Relaxed structures: Si3GeS8

In Si3GeS8, every S atom was replaced by O, Se or Te. Each began in the structure of Si3GeS8, and the atoms and the lattice relaxed within its symmetry.

Si3GeO8 (I-42m), relaxed in r2SCAN+D3(BJ) (VASP):
{"group": "I-42m", "cell": {"a": 4.07, "c": 15.453}, "sites": [["Ge", "2a", 0, 0, 0], ["O", "8i", 0.2372, 0.2372, 0.4418], ["O", "8i", 0.2482, 0.2482, 0.1979], ["Si", "2b", 0, 0, 0.5], ["Si", "4d", 0, 0.5, 0.25]]}

Si3GeO8 (I-42m), relaxed in rev-vdW-DF2 (VASP):
{"group": "I-42m", "cell": {"a": 4.093, "c": 15.72}, "sites": [["Ge", "2a", 0, 0, 0], ["O", "8i", 0.2372, 0.2372, 0.4417], ["O", "8i", 0.2484, 0.2484, 0.1979], ["Si", "2b", 0, 0, 0.5], ["Si", "4d", 0, 0.5, 0.25]]}
